Relaxed structures from a DFT study of H on As's site in AlAs (F-43m)

They can include metastable forms and reference structures, such as a clean host or a free molecule. Learned potentials proposed many of the starting structures, and made any amorphous part.

A periodic cell (Al27As26H, charge +2), relaxed in r2SCAN:
54
Lattice="-8.5181 0 8.5181 0 8.5181 8.5181 -8.5181 8.5181 0" pbc="T T T"
Al -2.859 2.844 0.015
Al -2.821 0.036 2.838
Al -2.8 5.626 2.867
Al -5.34 8.171 3.178
As -9.833 9.968 4.17
As -4.25 4.228 4.266
As -7.117 7.047 4.296
Al -5.681 0.036 5.696
Al -8.501 2.846 5.657
Al -5.648 5.624 5.72
Al -11.349 5.715 5.686
Al -2.829 8.491 5.687
Al -8.498 8.557 5.678
Al -11.351 11.339 5.689
Al -5.679 11.362 5.715
Al -8.531 14.14 5.652
As -7.147 4.278 7.12
As -4.251 7.088 7.109
As -9.955 7.172 7.08
As -7.076 9.935 7.108
As -9.928 12.743 7.107
As -12.87 9.969 7.206
Al -0.314 8.178 8.204
Al -8.537 5.76 8.497
Al -5.67 8.513 8.529
Al -11.359 8.557 8.535
Al -8.51 11.326 8.526
Al -11.381 14.139 8.505
Al -5.688 14.134 8.544
Al -5.785 2.953 8.634
As -9.915 4.276 9.887
As -12.744 7.049 9.916
As -7.09 7.113 9.945
As -4.248 9.935 9.934
H -15.607 10.878 9.936
As -7.088 12.731 9.947
As -9.93 9.935 9.957
As -12.786 12.791 10.002
As -9.954 15.563 9.977
Al -8.41 2.954 11.259
Al -8.488 14.135 11.35
Al -5.644 5.758 11.392
Al -8.507 8.514 11.363
Al -5.666 11.325 11.369
Al -11.32 11.363 11.356
As -9.926 7.088 12.782
As -7.102 9.936 12.786
As -12.753 9.973 12.8
As -15.552 12.79 12.767
As -9.941 12.793 12.796
As -12.745 15.687 12.809
As -9.944 9.973 15.608
As -12.757 12.792 15.612
As -15.58 15.562 15.598

A periodic cell (Al27As26H), relaxed in r2SCAN:
54
Lattice="-8.5181 0 8.5181 0 8.5181 8.5181 -8.5181 8.5181 0" pbc="T T T"
Al -5.682 8.57 3.087
As -4.259 4.243 4.212
As -9.884 9.879 4.168
As -7.116 7.043 4.308
Al -2.807 2.835 5.6
Al -5.651 5.638 5.671
Al -8.544 8.481 5.692
Al -2.786 8.474 5.704
As -7.173 4.273 7.021
As -12.82 9.924 7.036
As -10.009 7.102 7.099
As -4.252 7.074 7.088
As -7.105 9.925 7.073
As -9.931 12.756 7.058
Al -5.888 2.753 8.41
Al -8.413 0.318 8.522
Al -8.571 5.668 8.49
Al -14.241 5.752 8.514
Al -11.419 8.536 8.516
Al -5.687 8.503 8.489
Al -8.518 11.345 8.492
Al -11.344 14.172 8.49
As -9.881 4.184 9.94
As -7.119 7.083 9.892
As -9.959 9.94 9.905
As -4.27 9.94 9.893
As -12.871 12.678 9.861
As -7.114 12.793 9.904
As -9.875 15.697 9.865
As -12.866 7.188 9.983
Al -16.808 11.069 11.143
H -15.302 9.78 11.233
Al -5.703 5.633 11.3
Al -11.356 5.668 11.318
Al -8.533 8.507 11.309
Al -2.849 8.497 11.298
Al -11.392 11.345 11.321
Al -5.695 11.354 11.306
Al -8.527 14.23 11.309
As -9.932 7.082 12.743
As -7.128 9.948 12.717
As -15.613 12.689 12.691
As -9.991 12.826 12.695
As -12.807 15.599 12.7
As -12.687 9.958 12.878
Al -8.511 5.65 14.144
Al -5.705 8.501 14.118
Al -8.576 11.385 14.092
Al -14.187 11.372 14.207
Al -11.401 14.211 14.16
As -9.962 10 15.559
As -12.813 12.84 15.626
As -15.652 15.684 15.596
Al -11.375 11.394 17.004

A periodic cell (Al27As26H, charge -2), relaxed in r2SCAN:
54
Lattice="-8.5181 0 8.5181 0 8.5181 8.5181 -8.5181 8.5181 0" pbc="T T T"
Al -8.414 8.471 0.056
Al -5.684 2.848 2.835
Al -11.308 8.532 2.839
Al -6.05 8.826 2.81
As -9.792 9.968 4.125
As -4.259 4.276 4.24
As -7.137 7.1 4.273
Al -2.844 2.806 5.632
Al -5.693 0.014 5.706
Al -8.527 2.872 5.71
Al -11.363 5.705 5.719
Al -5.683 5.715 5.65
Al -8.551 8.519 5.677
As -7.121 4.347 7.077
As -4.256 7.115 7.095
As -9.996 7.167 7.149
As -7.101 9.957 7.097
As -9.96 12.756 7.071
As -12.936 10.017 7.2
Al -2.892 5.634 8.508
Al -8.561 5.707 8.536
Al -5.673 8.542 8.521
Al -8.537 11.357 8.518
Al -11.25 2.878 8.587
Al -14.188 5.72 8.551
Al -11.47 8.562 8.555
Al -6.117 2.845 8.77
H -15.833 8.711 9.823
As -4.237 9.958 9.941
As -12.852 12.762 9.936
As -7.121 12.788 9.941
As -9.98 15.573 9.912
As -9.787 4.211 10.042
As -7.095 7.134 9.951
As -12.905 7.22 10.019
As -9.977 9.966 9.954
Al -16.296 11.045 11.037
Al -11.36 5.703 11.303
Al -8.536 8.54 11.363
Al -11.428 11.363 11.395
Al -14.17 14.236 11.392
Al -8.552 14.203 11.379
As -9.948 7.109 12.78
As -12.789 9.909 12.822
As -7.114 9.963 12.787
As -15.557 12.761 12.756
As -9.976 12.783 12.797
As -12.749 15.674 12.802
Al -8.523 5.626 14.132
Al -11.322 8.56 14.231
Al -14.14 11.389 14.228
As -15.628 15.556 15.561
As -9.86 9.92 15.685
As -12.731 12.794 15.695

A periodic cell (Al27As26H, charge -4), relaxed in r2SCAN:
54
Lattice="-8.5181 0 8.5181 0 8.5181 8.5181 -8.5181 8.5181 0" pbc="T T T"
H -7.932 9.372 2.166
Al -5.673 2.844 2.838
Al -8.531 5.735 2.845
Al -11.27 8.517 2.85
As -7.054 7.181 4.167
As -9.9 10.039 4.223
As -4.267 4.284 4.266
Al -8.534 8.518 5.597
Al -5.752 5.703 5.669
Al -14.157 8.488 5.725
Al -11.398 11.325 5.713
Al -8.512 2.844 5.757
As -9.91 7.097 7.083
As -4.253 7.105 7.082
As -7.097 9.945 7.067
As -9.95 12.796 7.101
As -7.015 4.188 7.173
As -12.868 9.981 7.193
Al -11.269 2.829 8.496
Al -8.508 5.61 8.489
Al -14.152 5.715 8.482
Al -11.403 8.487 8.486
Al -5.672 8.521 8.508
Al -8.518 11.361 8.511
Al -11.365 14.209 8.577
Al -16.571 8.894 8.855
Al -14.69 10.911 8.992
As -7.089 7.08 9.934
As -9.958 9.936 9.928
As -4.229 9.942 9.936
As -12.854 12.7 9.861
As -7.089 12.802 9.926
As -9.861 15.686 9.876
As -9.875 4.214 9.984
As -12.801 7.132 9.961
Al -14.576 8.92 10.884
Al -16.652 11.118 10.989
Al -11.355 5.684 11.307
Al -8.514 8.518 11.355
Al -11.431 11.364 11.361
Al -14.16 14.133 11.354
As -12.845 9.863 12.689
As -15.651 12.741 12.727
As -9.946 7.107 12.781
As -7.084 9.933 12.798
As -9.916 12.745 12.762
As -12.75 15.617 12.754
Al -14.163 11.35 14.118
Al -11.359 8.601 14.196
Al -16.995 14.2 14.191
Al -11.332 14.176 14.18
As -12.753 12.746 15.604
As -15.633 15.639 15.632
As -9.845 9.859 15.688

A periodic cell (Al27As26H, charge -3, atomic moments summing to 0.4 μB), relaxed in r2SCAN:
54
Lattice="-8.5181 0 8.5181 0 8.5181 8.5181 -8.5181 8.5181 0" pbc="T T T"
Al -5.691 2.87 2.84
Al -8.549 5.747 2.861
Al -11.351 8.523 2.872
As -9.922 9.964 4.24
As -4.259 4.283 4.262
As -7.112 7.155 4.265
Al -8.546 2.862 5.715
Al -11.377 5.685 5.702
Al -5.711 5.71 5.671
Al -8.568 8.518 5.682
Al -11.39 11.34 5.701
As -7.08 4.255 7.122
As -9.965 7.107 7.137
As -4.262 7.125 7.094
As -7.116 9.961 7.1
As -9.956 12.802 7.095
As -12.876 9.953 7.181
Al -11.304 2.863 8.524
Al -8.542 5.64 8.529
Al -14.198 5.772 8.527
Al -5.686 8.541 8.52
Al -8.53 11.388 8.525
Al -2.851 5.708 8.55
Al -11.416 8.508 8.554
Al -16.808 8.862 8.804
Al -14.55 11.147 8.777
H -15.477 8.409 9.797
As -7.107 7.109 9.939
As -9.957 9.964 9.945
As -4.26 9.963 9.947
As -12.847 12.75 9.9
As -7.117 12.829 9.947
As -9.925 15.693 9.924
As -9.812 4.149 10.004
As -12.814 7.161 10.022
Al -16.561 10.862 10.988
Al -14.578 8.886 11.199
Al -11.317 5.659 11.305
Al -8.53 8.532 11.364
Al -11.421 11.373 11.375
Al -14.208 14.167 11.374
As -15.655 12.697 12.688
As -9.945 7.103 12.778
As -12.819 9.916 12.763
As -7.11 9.965 12.787
As -9.96 12.795 12.777
As -12.799 15.623 12.787
Al -11.355 8.569 14.193
Al -14.19 11.386 14.171
Al -17 14.18 14.156
Al -14.227 17.021 14.231
As -9.907 9.914 15.649
As -15.684 15.66 15.627
As -12.792 12.796 15.653

A periodic cell (Al27As26H, charge -1, atomic moments summing to 0.3 μB), relaxed in r2SCAN:
54
Lattice="-8.5181 0 8.5181 0 8.5181 8.5181 -8.5181 8.5181 0" pbc="T T T"
Al -8.399 8.441 0.124
Al -5.685 2.839 2.849
Al -2.842 5.691 2.848
Al -11.313 8.549 2.84
As -9.8 10.019 4.113
As -4.269 4.265 4.267
As -7.118 7.087 4.254
Al -8.522 8.554 5.629
Al -8.523 2.844 5.748
Al -2.861 2.821 5.68
Al -11.356 5.701 5.694
Al -5.688 5.692 5.694
Al -0.022 5.662 5.654
Al -14.21 8.545 5.738
As -7.121 4.309 7.142
As -4.265 7.123 7.103
As -9.972 7.191 7.079
As -7.101 9.962 7.083
As -9.96 12.768 7.094
As -12.942 10.015 7.255
Al -11.302 2.845 8.53
Al -2.88 5.662 8.514
Al -8.554 5.764 8.499
Al -11.423 8.552 8.531
Al -5.681 8.552 8.52
Al -8.532 11.355 8.519
Al -5.663 14.164 8.507
Al -6.055 2.865 8.898
As -9.905 4.306 9.936
As -12.802 7.089 9.937
H -15.673 8.646 9.89
As -9.967 9.96 9.949
As -4.244 9.961 9.942
As -7.109 12.771 9.942
As -7.103 7.153 9.951
As -12.821 12.81 9.978
As -9.966 15.57 9.953
Al -8.152 2.865 11.012
Al -14.374 8.553 11.203
Al -5.652 5.764 11.4
Al -8.534 8.551 11.374
Al -11.409 11.36 11.385
Al -8.544 14.165 11.386
As -12.841 9.884 12.729
As -9.952 7.121 12.788
As -7.109 9.959 12.808
As -15.592 12.814 12.753
As -9.959 12.755 12.817
As -12.746 15.701 12.821
Al -11.357 8.562 14.215
Al -14.183 11.361 14.16
As -12.749 12.754 15.61
As -15.614 15.563 15.6
As -9.863 9.881 15.707

A periodic cell (Al27As26H, charge +1, atomic moments summing to 0.3 μB), relaxed in r2SCAN:
54
Lattice="-8.5181 0 8.5181 0 8.5181 8.5181 -8.5181 8.5181 0" pbc="T T T"
Al -5.708 5.715 0.008
Al -8.389 11.188 2.851
Al -5.768 8.622 2.983
As -4.268 4.25 4.212
As -9.917 9.862 4.233
As -7.145 7.087 4.27
Al -2.812 2.849 5.604
Al -5.665 5.684 5.63
Al -2.846 8.487 5.643
Al -8.54 8.478 5.729
Al -5.654 11.37 5.723
As -7.163 4.287 7.013
As -12.768 9.898 7.021
As -9.983 7.08 7.133
As -4.263 7.087 7.072
As -7.1 9.929 7.091
As -9.934 12.758 7.061
Al -5.553 3.001 8.25
Al -8.537 5.662 8.525
Al -2.831 5.667 8.465
Al -11.391 8.521 8.538
Al -5.68 8.505 8.497
Al -8.52 11.348 8.497
As -7.1 7.086 9.91
As -9.946 9.939 9.915
As -4.262 9.928 9.909
As -12.795 12.75 9.913
As -7.113 12.782 9.912
As -9.928 15.629 9.899
As -9.863 4.167 9.953
As -12.882 7.192 9.968
H -15.479 9.858 11.008
Al -11.368 5.674 11.323
Al -5.692 5.669 11.329
Al -8.527 8.503 11.316
Al -2.86 8.497 11.319
Al -11.356 11.341 11.339
Al -5.689 11.349 11.31
Al -8.525 14.195 11.324
As -9.941 7.087 12.737
As -7.114 9.937 12.721
As -15.578 12.728 12.749
As -9.967 12.803 12.735
As -12.784 15.598 12.744
As -12.76 9.973 12.808
Al -8.533 5.644 14.137
Al -5.708 8.503 14.122
Al -8.546 11.349 14.11
Al -11.375 14.197 14.192
As -9.985 9.975 15.536
As -15.628 15.616 15.565
As -12.778 12.816 15.652
Al -8.617 8.51 16.88
Al -11.356 11.359 17.031

A periodic cell (Al27As26H, charge +2), relaxed in r2SCAN:
54
Lattice="-8.5181 0 8.5181 0 8.5181 8.5181 -8.5181 8.5181 0" pbc="T T T"
Al -2.835 2.831 0.009
Al -2.779 5.608 2.843
Al -11.342 8.512 2.833
Al -5.359 8.203 3.117
As -4.232 4.217 4.246
As -9.858 9.911 4.192
As -7.106 7.048 4.259
Al -11.292 11.329 5.632
Al -8.504 14.126 5.634
Al -5.633 5.632 5.673
Al -8.497 8.514 5.678
Al -2.81 8.473 5.668
Al -5.674 11.346 5.687
As -7.123 4.243 7.073
As -9.915 7.086 7.076
As -4.234 7.069 7.09
As -12.747 9.881 7.082
As -7.062 9.904 7.085
As -9.905 12.735 7.089
Al -0.254 8.212 8.223
Al -5.463 3.035 8.315
Al -8.511 5.683 8.517
Al -11.3 8.497 8.517
Al -5.653 8.49 8.511
Al -8.484 11.309 8.497
Al -11.333 14.15 8.488
Al -5.662 14.121 8.518
As -9.89 4.221 9.913
As -12.728 7.038 9.896
As -7.067 7.072 9.92
As -9.892 9.9 9.926
As -4.229 9.907 9.918
As -7.065 12.717 9.921
As -12.738 12.759 9.977
As -9.918 15.564 9.964
H -15.932 10.472 10.25
Al -8.482 8.474 11.34
Al -16.93 11.317 11.263
Al -11.285 11.31 11.332
Al -5.641 11.311 11.341
Al -8.467 14.115 11.326
Al -14.182 14.201 11.364
As -7.071 9.903 12.748
As -15.577 12.737 12.742
As -9.909 7.069 12.765
As -12.733 9.954 12.783
As -9.915 12.758 12.765
As -12.742 15.604 12.768
Al -8.48 11.315 14.138
Al -5.663 8.496 14.154
Al -11.333 14.182 14.185
As -9.928 9.957 15.589
As -12.745 12.758 15.596
As -15.559 15.556 15.585

A periodic cell (Al27As26H, charge +2), relaxed in r2SCAN:
54
Lattice="-8.5181 0 8.5181 0 8.5181 8.5181 -8.5181 8.5181 0" pbc="T T T"
Al -2.854 2.837 0.032
Al -2.794 5.614 2.866
Al -11.367 8.521 2.862
Al -5.382 8.217 3.137
As -9.894 9.91 4.24
As -4.254 4.23 4.268
As -7.126 7.059 4.283
Al -11.354 5.668 5.692
Al -5.648 5.651 5.693
Al -8.514 8.52 5.71
Al -2.829 8.484 5.686
Al -11.316 11.343 5.658
Al -5.692 11.353 5.71
Al -8.526 14.135 5.656
As -7.141 4.255 7.087
As -9.932 7.085 7.1
As -4.249 7.084 7.113
As -12.756 9.88 7.099
As -7.081 9.916 7.112
As -9.923 12.744 7.114
Al -0.271 8.226 8.247
Al -5.441 3.071 8.296
Al -8.525 5.687 8.543
Al -11.311 8.5 8.543
Al -5.673 8.499 8.534
Al -8.5 11.322 8.523
Al -5.681 14.134 8.541
Al -11.346 14.167 8.51
As -9.903 4.221 9.938
As -12.744 7.047 9.92
As -7.084 7.079 9.945
As -9.909 9.911 9.949
As -4.248 9.912 9.94
As -7.08 12.729 9.947
As -12.747 12.769 9.996
As -9.938 15.582 9.989
H -15.987 10.399 10.319
Al -16.968 11.305 11.312
Al -8.485 14.129 11.347
Al -8.501 8.482 11.361
Al -11.299 11.322 11.357
Al -5.656 11.319 11.363
Al -14.201 14.201 11.386
As -9.927 7.08 12.784
As -7.089 9.912 12.768
As -12.751 9.966 12.802
As -15.599 12.742 12.766
As -9.929 12.772 12.788
As -12.764 15.605 12.792
Al -5.684 8.503 14.171
Al -8.5 11.322 14.158
As -9.948 9.966 15.609
As -12.767 12.765 15.623
As -15.577 15.567 15.604

A periodic cell (Al27As26H, charge +1, atomic moments summing to 0.3 μB), relaxed in r2SCAN:
54
Lattice="-8.5181 0 8.5181 0 8.5181 8.5181 -8.5181 8.5181 0" pbc="T T T"
Al -2.84 0.029 2.82
Al -5.669 2.88 2.821
Al -8.505 5.726 2.821
Al -8.542 11.463 2.971
As -4.247 4.295 4.242
As -7.098 7.155 4.247
As -9.913 9.93 4.265
Al -5.687 0.034 5.657
Al -2.808 2.905 5.66
Al -11.337 5.721 5.693
Al -5.652 5.726 5.653
Al -8.484 8.546 5.717
As -7.112 4.298 7.082
As -9.918 7.136 7.119
As -4.253 7.132 7.093
As -12.74 9.94 7.083
As -7.072 9.985 7.109
As -9.914 12.817 7.095
Al -5.455 3.07 8.344
Al -8.542 0.081 8.504
Al -11.344 2.865 8.505
Al -14.193 5.743 8.526
Al -8.49 5.726 8.536
Al -2.805 5.736 8.495
Al -11.318 8.556 8.549
Al -5.656 8.559 8.519
Al -8.493 11.402 8.522
H -16.227 9.63 9.437
As -9.891 4.264 9.927
As -7.072 7.144 9.94
As -12.782 7.175 9.947
As -9.907 9.988 9.946
As -4.243 9.982 9.933
As -7.083 12.83 9.933
As -9.925 15.667 9.935
As -12.73 12.843 9.983
Al -11.338 5.718 11.361
Al -5.659 5.751 11.371
Al -14.138 8.599 11.444
Al -8.494 8.557 11.356
Al -11.308 11.391 11.379
As -9.917 7.138 12.766
As -12.725 10.009 12.819
As -7.083 9.987 12.766
As -15.552 12.835 12.811
As -9.914 12.844 12.779
As -12.748 15.665 12.792
Al -8.509 5.742 14.212
Al -11.337 8.535 14.198
Al -14.152 11.403 14.241
Al -8.524 11.378 14.173
As -9.946 9.982 15.587
As -12.754 12.847 15.647
As -15.606 15.689 15.631

A periodic cell (Al27As26H), relaxed in r2SCAN:
54
Lattice="-8.5181 0 8.5181 0 8.5181 8.5181 -8.5181 8.5181 0" pbc="T T T"
Al -5.65 8.535 3.128
As -4.233 4.22 4.239
As -9.871 9.845 4.192
As -7.095 7.01 4.34
Al -11.287 11.333 5.615
Al -5.623 5.614 5.7
Al -8.525 8.459 5.715
Al -2.763 8.451 5.736
Al -5.658 11.355 5.699
As -7.147 4.255 7.058
As -4.228 7.049 7.12
As -9.985 7.081 7.129
As -12.775 9.897 7.058
As -7.083 9.903 7.094
As -9.899 12.732 7.082
Al -5.732 2.83 8.401
Al -11.367 2.865 8.513
Al -8.557 5.646 8.528
Al -14.226 5.735 8.543
Al -5.665 8.485 8.515
Al -8.491 11.32 8.518
Al -11.306 14.154 8.511
Al -8.452 0.291 8.612
Al -11.389 8.511 8.553
As -7.093 7.061 9.917
As -9.925 9.914 9.937
As -4.25 9.916 9.923
As -12.805 12.691 9.919
As -7.092 12.767 9.935
As -9.876 15.651 9.917
As -9.867 4.159 9.967
As -12.844 7.167 10.011
Al -16.781 10.958 11.098
Al -11.329 5.645 11.344
Al -8.502 8.48 11.342
H -15.26 9.747 11.26
Al -5.67 11.33 11.337
Al -14.211 14.132 11.342
Al -8.506 14.192 11.347
Al -11.363 16.985 11.339
Al -11.347 11.316 11.362
As -15.613 12.644 12.688
As -9.962 12.797 12.746
As -12.8 15.575 12.748
As -9.909 7.061 12.772
As -7.102 9.925 12.754
As -12.658 9.937 12.907
Al -8.548 11.351 14.139
Al -5.696 8.478 14.166
Al -16.999 14.143 14.165
Al -11.383 14.19 14.198
As -9.949 9.978 15.599
As -12.808 12.822 15.647
As -15.651 15.682 15.652

A periodic cell (Al27As26H, charge -1, atomic moments summing to 0.3 μB), relaxed in r2SCAN:
54
Lattice="-8.5181 0 8.5181 0 8.5181 8.5181 -8.5181 8.5181 0" pbc="T T T"
Al -2.791 0.04 2.804
Al -5.693 2.845 2.846
Al -8.51 5.749 2.804
Al -2.837 5.655 2.882
As -9.857 10.019 4.151
As -4.277 4.247 4.294
As -7.051 7.123 4.252
Al -11.364 5.728 5.636
Al -8.505 8.569 5.617
Al -5.673 0.007 5.675
Al -8.552 2.904 5.659
Al -5.708 5.636 5.745
Al -2.821 8.502 5.737
Al -11.407 11.324 5.733
Al -8.533 14.185 5.707
As -9.952 7.173 7.038
As -4.272 7.088 7.131
As -7.102 9.958 7.096
As -9.967 12.767 7.124
As -7.128 4.205 7.178
As -12.941 9.951 7.229
Al -8.343 0.285 8.488
Al -14.208 5.702 8.512
Al -8.555 5.727 8.461
Al -11.391 8.535 8.499
Al -5.694 8.53 8.526
Al -8.53 11.356 8.532
Al -11.405 14.158 8.571
Al -14.867 10.973 8.95
As -9.979 4.323 9.892
As -12.728 7.053 9.944
As -7.126 7.117 9.933
As -9.963 9.945 9.945
As -4.266 9.97 9.924
As -12.945 12.659 9.915
As -7.102 12.792 9.936
As -9.868 15.718 9.869
H -14.614 9.607 10.415
Al -8.35 2.927 11.075
Al -11.397 11.392 11.347
Al -5.676 5.685 11.35
Al -14.011 8.498 11.421
Al -8.538 8.527 11.366
As -9.948 12.84 12.724
As -12.766 15.67 12.727
As -9.943 7.095 12.804
As -7.123 9.957 12.781
As -15.622 12.793 12.768
As -12.705 9.955 12.86
Al -14.201 11.375 14.19
As -9.964 9.994 15.591
As -12.79 12.831 15.582
As -15.623 15.639 15.611
Al -11.386 11.4 17.005

A periodic cell (Al27As26H, charge -1, atomic moments summing to 0.3 μB), relaxed in r2SCAN:
54
Lattice="-8.5181 0 8.5181 0 8.5181 8.5181 -8.5181 8.5181 0" pbc="T T T"
Al -5.687 8.521 3.038
As -9.808 9.962 4.079
As -4.262 4.237 4.218
As -7.118 7.022 4.304
Al -2.835 2.797 5.615
Al -8.547 8.522 5.63
Al -5.661 5.627 5.686
Al -2.781 8.486 5.714
As -7.178 4.288 7.049
As -4.249 7.071 7.092
As -10.018 7.165 7.065
As -7.103 9.928 7.064
As -12.938 9.991 7.136
As -9.949 12.742 7.053
Al -8.351 0.21 8.543
Al -11.338 2.873 8.494
Al -8.59 5.716 8.463
Al -5.683 8.507 8.489
Al -11.462 8.563 8.493
Al -8.531 11.336 8.485
Al -11.365 14.144 8.509
Al -6.187 2.755 8.699
As -9.883 4.236 9.93
As -7.118 7.097 9.898
As -9.976 9.937 9.905
As -4.254 9.941 9.892
As -12.887 12.696 9.877
As -7.116 12.773 9.902
As -9.889 15.651 9.859
As -12.857 7.153 9.963
Al -16.607 11.188 10.943
H -15.233 9.729 11.127
Al -11.362 5.666 11.315
Al -5.675 5.669 11.326
Al -8.541 8.511 11.316
Al -2.797 8.518 11.298
Al -5.691 11.344 11.311
Al -11.413 11.352 11.324
Al -8.539 14.204 11.315
As -9.938 7.077 12.749
As -7.13 9.945 12.73
As -15.6 12.72 12.695
As -9.992 12.8 12.717
As -12.778 15.653 12.718
As -12.702 9.93 12.862
Al -8.513 5.623 14.136
Al -8.567 11.38 14.132
Al -5.7 8.515 14.161
Al -14.185 11.37 14.186
Al -11.391 14.223 14.157
As -9.925 9.962 15.598
As -12.784 12.813 15.61
As -15.647 15.617 15.565
Al -14.229 14.23 17.012

A periodic cell (Al27As26H, charge -2), relaxed in r2SCAN:
54
Lattice="-8.5181 0 8.5181 0 8.5181 8.5181 -8.5181 8.5181 0" pbc="T T T"
Al -5.677 2.849 2.837
Al -8.552 5.724 2.839
Al -11.29 8.533 2.827
Al -6.02 8.767 2.8
As -9.812 9.963 4.176
As -4.251 4.261 4.261
As -7.126 7.092 4.3
Al -11.357 5.7 5.699
Al -5.681 5.69 5.684
Al -0.004 5.66 5.665
Al -14.193 8.515 5.679
Al -8.54 8.51 5.702
Al -11.364 11.33 5.679
As -7.133 4.297 7.082
As -4.262 7.115 7.106
As -7.102 9.959 7.117
As -9.961 12.772 7.106
As -9.984 7.14 7.15
As -12.916 9.974 7.196
Al -14.175 5.727 8.546
Al -8.547 5.682 8.533
Al -2.885 5.663 8.546
Al -5.671 8.541 8.535
Al -8.531 11.367 8.539
Al -11.251 2.861 8.551
Al -11.446 8.536 8.56
Al -16.761 8.682 8.575
Al -6.224 2.653 8.723
H -15.637 8.576 9.903
As -4.226 9.964 9.941
As -12.917 12.714 9.891
As -7.107 12.804 9.949
As -9.905 15.669 9.873
As -9.784 4.181 10.032
As -7.101 7.125 9.95
As -12.85 7.176 10.033
As -9.976 9.962 9.955
Al -16.424 11.087 11.155
Al -11.329 5.671 11.332
Al -8.533 8.539 11.366
Al -11.456 11.369 11.364
Al -14.174 14.212 11.377
As -9.986 12.796 12.749
As -9.942 7.107 12.787
As -12.819 9.912 12.8
As -7.109 9.963 12.783
As -15.572 12.789 12.796
As -12.738 15.657 12.769
Al -11.351 8.551 14.212
Al -14.152 11.387 14.235
Al -8.559 11.392 14.193
As -9.883 9.913 15.636
As -15.605 15.59 15.576
As -12.729 12.797 15.681

A periodic cell (Al27As26H, charge -2), relaxed in r2SCAN:
54
Lattice="-8.5181 0 8.5181 0 8.5181 8.5181 -8.5181 8.5181 0" pbc="T T T"
Al -5.655 5.71 0.061
Al -5.64 2.807 2.853
Al -8.483 5.68 2.887
Al -11.291 8.532 2.926
Al -5.947 8.777 2.873
As -9.783 9.965 4.182
As -4.2 4.22 4.257
As -7.08 7.087 4.317
Al -8.492 2.843 5.71
Al -5.641 5.653 5.65
Al -8.557 8.495 5.694
Al -11.32 11.257 5.673
Al -11.343 5.692 5.752
Al -14.18 8.542 5.774
As -7.07 4.301 7.083
As -4.225 7.078 7.091
As -7.065 9.915 7.101
As -9.899 12.73 7.075
As -9.951 7.117 7.192
As -12.884 10.019 7.264
Al -5.644 8.499 8.534
Al -0.12 8.474 8.46
Al -8.488 11.324 8.529
Al -11.292 14.182 8.502
Al -11.272 2.859 8.57
Al -8.533 5.619 8.556
Al -11.434 8.52 8.584
Al -5.903 2.992 8.822
H -16.463 9.633 9.357
As -9.725 4.073 10.032
As -7.056 7.065 9.954
As -9.927 9.93 9.969
As -4.203 9.912 9.956
As -12.684 12.845 9.965
As -7.082 12.759 9.967
As -9.935 15.591 9.969
As -12.858 7.167 10.057
Al -16.076 10.896 10.762
Al -11.295 5.589 11.282
Al -8.487 8.485 11.363
Al -11.342 11.365 11.398
Al -14.134 14.19 11.429
As -9.911 7.036 12.75
As -15.569 12.66 12.685
As -12.752 9.934 12.8
As -7.081 9.924 12.803
As -9.925 12.792 12.822
As -12.754 15.653 12.854
Al -11.35 8.483 14.143
Al -16.976 14.093 14.12
Al -14.148 11.378 14.212
As -9.986 9.925 15.555
As -15.636 15.581 15.625
As -12.753 12.782 15.689
